Relaxed structures: Ir2ZnGa

One point defect at a time was put into Ir2ZnGa: Ga-on-Zn antisite; Ga vacancy; O interstitial. The perfect cell has 32 atoms. Its lattice was held, and the atoms relaxed.

Ir2ZnGa (P4/mmm), relaxed in PBEsol:
{"group": "P4/mmm", "cell": {"a": 3.001, "c": 6.002}, "sites": [["Ga", "1d", 0.5, 0.5, 0.5], ["Ir", "2g", 0, 0, 0.2535], ["Zn", "1c", 0.5, 0.5, 0]]}

A neutral Ga-on-Zn antisite in Ir2ZnGa (P4/mmm), 32-atom cell, relaxed in r2SCAN:
{"group": "I4/mmm", "cell": {"a": 8.51, "c": 12.044}, "sites": [["Ga", "2a", 0, 0, 0], ["Ga", "4d", 0, 0.5, 0.25], ["Ga", "4e", 0, 0, 0.2523], ["Ga", "8f", 0.25, 0.25, 0.25], ["Ir", "16n", 0, 0.2478, 0.1259], ["Ir", "16n", 0, 0.2512, 0.3722], ["Zn", "2b", 0, 0, 0.5], ["Zn", "4c", 0, 0.5, 0], ["Zn", "8h", 0.2476, 0.2476, 0.5]]}

A neutral Ga-on-Zn antisite in Ir2ZnGa (P4/mmm), 32-atom cell, relaxed in PBEsol:
{"group": "I4/mmm", "cell": {"a": 8.487, "c": 12.004}, "sites": [["Ga", "2a", 0, 0, 0], ["Ga", "4d", 0, 0.5, 0.25], ["Ga", "4e", 0, 0, 0.2522], ["Ga", "8f", 0.25, 0.25, 0.25], ["Ir", "16n", 0, 0.248, 0.1257], ["Ir", "16n", 0, 0.2512, 0.3725], ["Zn", "2b", 0, 0, 0.5], ["Zn", "4c", 0, 0.5, 0], ["Zn", "8h", 0.2477, 0.2477, 0.5]]}

A neutral Ga vacancy in Ir2ZnGa (P4/mmm), 32-atom cell, relaxed in r2SCAN:
{"group": "I4/mmm", "cell": {"a": 8.51, "c": 12.044}, "sites": [["Ga", "2b", 0, 0, 0.5], ["Ga", "4c", 0, 0.5, 0], ["Ga", "8h", 0.2435, 0.2435, 0], ["Ir", "16n", 0, 0.2484, 0.3779], ["Ir", "16n", 0, 0.2499, 0.1235], ["Zn", "4d", 0, 0.5, 0.25], ["Zn", "4e", 0, 0, 0.2455], ["Zn", "8f", 0.25, 0.25, 0.25]]}

A neutral Ga vacancy in Ir2ZnGa (P4/mmm), 32-atom cell, relaxed in PBEsol:
{"group": "I4/mmm", "cell": {"a": 8.487, "c": 12.004}, "sites": [["Ga", "2b", 0, 0, 0.5], ["Ga", "4c", 0, 0.5, 0], ["Ga", "8h", 0.2439, 0.2439, 0], ["Ir", "16n", 0, 0.2485, 0.3776], ["Ir", "16n", 0, 0.2494, 0.1237], ["Zn", "4d", 0, 0.5, 0.25], ["Zn", "4e", 0, 0, 0.2459], ["Zn", "8f", 0.25, 0.25, 0.25]]}

A neutral O interstitial in Ir2ZnGa (P4/mmm), 32-atom cell, relaxed in r2SCAN:
{"group": "Fmm2", "cell": {"a": 12.035, "b": 12.044, "c": 12.035}, "sites": [["Ga", "16e", 0.1269, 0.2463, 0.126], ["Ga", "16e", 0.1274, 0.2442, 0.8734], ["Ir", "8c", 0, 0.1205, 0.001], ["Ir", "8c", 0, 0.1248, 0.2501], ["Ir", "8c", 0, 0.1324, 0.7501], ["Ir", "8c", 0, 0.152, 0.493], ["Ir", "16e", 0.2469, 0.1274, 0.4995], ["Ir", "16e", 0.248, 0.1279, 0.2517], ["O", "4a", 0, 0, 0.5521], ["Zn", "8d", 0.1245, 0, 0.3752], ["Zn", "8d", 0.1253, 0, 0.8738], ["Zn", "8d", 0.1265, 0, 0.1247], ["Zn", "8d", 0.1371, 0, 0.6354]]}

A neutral O interstitial in Ir2ZnGa (P4/mmm), 32-atom cell, relaxed in PBEsol:
{"group": "Fmm2", "cell": {"a": 12.002, "b": 12.004, "c": 12.002}, "sites": [["Ga", "16e", 0.127, 0.2469, 0.1259], ["Ga", "16e", 0.1274, 0.2438, 0.8732], ["Ir", "8c", 0, 0.1206, 0.0014], ["Ir", "8c", 0, 0.1249, 0.2498], ["Ir", "8c", 0, 0.1314, 0.7499], ["Ir", "8c", 0, 0.1514, 0.4922], ["Ir", "16e", 0.247, 0.127, 0.4994], ["Ir", "16e", 0.2475, 0.1276, 0.252], ["O", "4a", 0, 0, 0.5526], ["Zn", "8d", 0.1238, 0, 0.3756], ["Zn", "8d", 0.1252, 0, 0.8739], ["Zn", "8d", 0.1265, 0, 0.1247], ["Zn", "8d", 0.1375, 0, 0.6355]]}
